Relaxed structures: In2AsSb

Superlattices of In2AsSb and In2PSb were built with (110) interfaces. Each has n planes of As and then n of P, and n was varied. Indices refer to the conventional cell of the ordered crystal (P-4m2). On the cubic axes of the simpler crystal in which As and Sb aren't told apart, (110) is of the type {100}. Each stands free: its atoms and lattice relaxed, so the two kinds of layer share one in-plane lattice. The two pure crystals are given unstrained, in the same structure.

In4AsPSb2 (P-42m), 1 + 1 superlattice, relaxed in PBEsol (VASP):
{"group": "P-42m", "cell": {"a": 6.247, "c": 6.271}, "sites": [["As", "1c", 0, 0, 0.5], ["In", "4n", 0.2546, 0.2546, 0.7289], ["P", "1b", 0.5, 0.5, 0.5], ["Sb", "2e", 0, 0.5, 0]]}
